Computed properties of TiAl5TaCr2 (Cm)

TiAl5TaCr2 was derived from Ti6TaMn2 (C2/m) by replacing 83.3% of the Ti by Al in an ordered pattern, then replacing Mn by Cr.

VASP relaxed the cell in r2SCAN, with PBE PAW potentials (Al, Ti_sv, Cr, Ta_pv), a 500 eV cutoff, Gaussian smearing of 0.1 eV. A copy was also relaxed with the machine-learned potential PET-OMat-S.

Computing times, on virtual CPUs of a shared Intel Xeon server
Method | k-points | One run
r2SCAN (VASP) | 12×12×4 | 2.6 min on 16 CPUs
PET-OMat-S | n/a | under 1 s on 1 CPU
One run is the wall time to compute the 9-atom cell from scratch, at fixed geometry with those k-points, plus any analysis of its bands, orbitals and charges, which differs between methods.

The properties listed below are for a state with no moment on Cr. The density of states is a broadened average over interpolated bands, and can be 20% or more from the value at the Fermi level itself.

Property | r2SCAN | PET-OMat-S
Formation energy (eV/atom) | −0.122 | −0.147
Volume per atom (Å³) | 14.65 | 14.88
Bulk modulus (GPa) | n/a | 133
Density of states at E_F (states/eV per atom) | 0.56 | n/a

It has no band gap in r2SCAN, and the states at the Fermi level are mainly Cr d and Ti d.

At 0 K, PET-OMat-S finds no imaginary vibration in a supercell of 72 atoms.

The crystal is monoclinic (Cm). Its primitive cell in JSON:
{"lattice_angstrom": [[4.756, -1.6373, -0.0315], [4.756, 1.6373, -0.0315], [-2.8196, 0.0, 8.4841]], "species": ["Al", "Al", "Al", "Al", "Al", "Ti", "Cr", "Cr", "Ta"], "fractional": [[0.0056, 0.0056, 0.3269], [0.9883, 0.9883, 0.6696], [0.3254, 0.3254, 0.1136], [0.6763, 0.6763, 0.8822], [0.6749, 0.6749, 0.5671], [0.3266, 0.3266, 0.4299], [0.3352, 0.3352, 0.786], [0.6672, 0.6672, 0.2288], [0.0006, 0.0006, 0.996]]}